Relaxed structures: Ti3InN

The amount of Sn in Ti3InN was varied, by putting it in place of one Ti atom in cells of 40, 20 and 10 atoms. In each cell the atoms and the lattice relaxed.

Ti3InN (Pm-3m), relaxed in rev-vdW-DF2 (VASP):
{"group": "Pm-3m", "cell": {"a": 4.175}, "sites": [["In", "1a", 0, 0, 0], ["N", "1b", 0.5, 0.5, 0.5], ["Ti", "3c", 0, 0.5, 0.5]]}

Sn substituting for Ti in Ti3InN (Pm-3m), 4.17% Sn, spin-polarized, relaxed in r2SCAN (our DFT code):
{"group": "P4/mmm", "cell": {"a": 8.361, "c": 8.553}, "sites": [["In", "4j", 0.2555, 0.2555, 0], ["In", "4k", 0.2506, 0.2506, 0.5], ["N", "2g", 0, 0, 0.2727], ["N", "2h", 0.5, 0.5, 0.2506], ["N", "4i", 0, 0.5, 0.248], ["Sn", "1a", 0, 0, 0], ["Ti", "1b", 0, 0, 0.5], ["Ti", "1c", 0.5, 0.5, 0], ["Ti", "1d", 0.5, 0.5, 0.5], ["Ti", "2e", 0, 0.5, 0.5], ["Ti", "2f", 0, 0.5, 0], ["Ti", "8s", 0, 0.2518, 0.2461], ["Ti", "8t", 0.2503, 0.5, 0.2511]]}

Sn substituting for Ti in Ti3InN (Pm-3m), 4.17% Sn, spin-polarized, relaxed in PBEsol (our DFT code) (doubtful):
{"group": "P4/mmm", "cell": {"a": 8.264, "c": 8.523}, "sites": [["In", "4j", 0.2558, 0.2558, 0], ["In", "4k", 0.2502, 0.2502, 0.5], ["N", "2g", 0, 0, 0.2728], ["N", "2h", 0.5, 0.5, 0.2508], ["N", "4i", 0, 0.5, 0.2482], ["Sn", "1a", 0, 0, 0], ["Ti", "1b", 0, 0, 0.5], ["Ti", "1c", 0.5, 0.5, 0], ["Ti", "1d", 0.5, 0.5, 0.5], ["Ti", "2e", 0, 0.5, 0.5], ["Ti", "2f", 0, 0.5, 0], ["Ti", "8s", 0, 0.2514, 0.245], ["Ti", "8t", 0.2498, 0.5, 0.2496]]}

Sn substituting for Ti in Ti3InN (Pm-3m), 4.17% Sn, spin-polarized, relaxed in r2SCAN+rVV10 (our DFT code):
{"group": "P4/mmm", "cell": {"a": 8.339, "c": 8.53}, "sites": [["In", "4j", 0.2556, 0.2556, 0], ["In", "4k", 0.2505, 0.2505, 0.5], ["N", "2g", 0, 0, 0.2724], ["N", "2h", 0.5, 0.5, 0.2506], ["N", "4i", 0, 0.5, 0.248], ["Sn", "1a", 0, 0, 0], ["Ti", "1b", 0, 0, 0.5], ["Ti", "1c", 0.5, 0.5, 0], ["Ti", "1d", 0.5, 0.5, 0.5], ["Ti", "2e", 0, 0.5, 0.5], ["Ti", "2f", 0, 0.5, 0], ["Ti", "8s", 0, 0.2518, 0.2456], ["Ti", "8t", 0.2504, 0.5, 0.2508]]}

Sn substituting for Ti in Ti3InN (Pm-3m), 8.33% Sn, relaxed in r2SCAN (our DFT code):
{"group": "I4/m", "cell": {"a": 8.249, "c": 8.929}, "sites": [["In", "8h", 0.2461, 0.2487, 0], ["N", "4d", 0, 0.5, 0.25], ["N", "4e", 0, 0, 0.2191], ["Sn", "2b", 0, 0, 0.5], ["Ti", "2a", 0, 0, 0], ["Ti", "4c", 0, 0.5, 0], ["Ti", "16i", 0.028, 0.2513, 0.2529]]}

Sn substituting for Ti in Ti3InN (Pm-3m), 8.33% Sn, relaxed in PBEsol (our DFT code):
{"group": "I4/m", "cell": {"a": 8.213, "c": 8.79}, "sites": [["In", "8h", 0.2456, 0.2474, 0], ["N", "4d", 0, 0.5, 0.25], ["N", "4e", 0, 0, 0.2221], ["Sn", "2b", 0, 0, 0.5], ["Ti", "2a", 0, 0, 0], ["Ti", "4c", 0, 0.5, 0], ["Ti", "16i", 0.0247, 0.2516, 0.2525]]}

Sn substituting for Ti in Ti3InN (Pm-3m), 8.33% Sn, relaxed in r2SCAN+rVV10 (our DFT code):
{"group": "I4/m", "cell": {"a": 8.228, "c": 8.897}, "sites": [["In", "8h", 0.2459, 0.2485, 0], ["N", "4d", 0, 0.5, 0.25], ["N", "4e", 0, 0, 0.2203], ["Sn", "2b", 0, 0, 0.5], ["Ti", "2a", 0, 0, 0], ["Ti", "4c", 0, 0.5, 0], ["Ti", "16i", 0.0286, 0.2514, 0.253]]}

Sn substituting for Ti in Ti3InN (Pm-3m), 16.7% Sn, relaxed in r2SCAN (our DFT code):
{"group": "I4/mmm", "cell": {"a": 5.806, "c": 9.495}, "sites": [["In", "4c", 0, 0.5, 0], ["N", "4e", 0, 0, 0.2076], ["Sn", "2b", 0, 0, 0.5], ["Ti", "2a", 0, 0, 0], ["Ti", "8f", 0.25, 0.25, 0.25]]}

Sn substituting for Ti in Ti3InN (Pm-3m), 16.7% Sn, relaxed in PBEsol (our DFT code):
{"group": "I4/mmm", "cell": {"a": 5.837, "c": 9.064}, "sites": [["In", "4c", 0, 0.5, 0], ["N", "4e", 0, 0, 0.2175], ["Sn", "2b", 0, 0, 0.5], ["Ti", "2a", 0, 0, 0], ["Ti", "8f", 0.25, 0.25, 0.25]]}

Sn substituting for Ti in Ti3InN (Pm-3m), 16.7% Sn, relaxed in rev-vdW-DF2 (VASP):
{"group": "I4/mmm", "cell": {"a": 5.856, "c": 9.236}, "sites": [["In", "4c", 0, 0.5, 0], ["N", "4e", 0, 0, 0.2144], ["Sn", "2b", 0, 0, 0.5], ["Ti", "2a", 0, 0, 0], ["Ti", "8f", 0.25, 0.25, 0.25]]}

Sn substituting for Ti in Ti3InN (Pm-3m), 16.7% Sn, relaxed in mBEEF (VASP):
{"group": "I4/mmm", "cell": {"a": 5.781, "c": 9.518}, "sites": [["In", "4c", 0, 0.5, 0], ["N", "4e", 0, 0, 0.2059], ["Sn", "2b", 0, 0, 0.5], ["Ti", "2a", 0, 0, 0], ["Ti", "8f", 0.25, 0.25, 0.25]]}

Sn substituting for Ti in Ti3InN (Pm-3m), 16.7% Sn, relaxed in r2SCAN+rVV10 (our DFT code):
{"group": "I4/mmm", "cell": {"a": 5.795, "c": 9.435}, "sites": [["In", "4c", 0, 0.5, 0], ["N", "4e", 0, 0, 0.2085], ["Sn", "2b", 0, 0, 0.5], ["Ti", "2a", 0, 0, 0], ["Ti", "8f", 0.25, 0.25, 0.25]]}

Sn substituting for Ti in Ti3InN (Pm-3m), 16.7% Sn, relaxed in HSE06 (our DFT code):
{"group": "I4/mmm", "cell": {"a": 5.771, "c": 9.53}, "sites": [["In", "4c", 0, 0.5, 0], ["N", "4e", 0, 0, 0.205], ["Sn", "2b", 0, 0, 0.5], ["Ti", "2a", 0, 0, 0], ["Ti", "8f", 0.25, 0.25, 0.25]]}
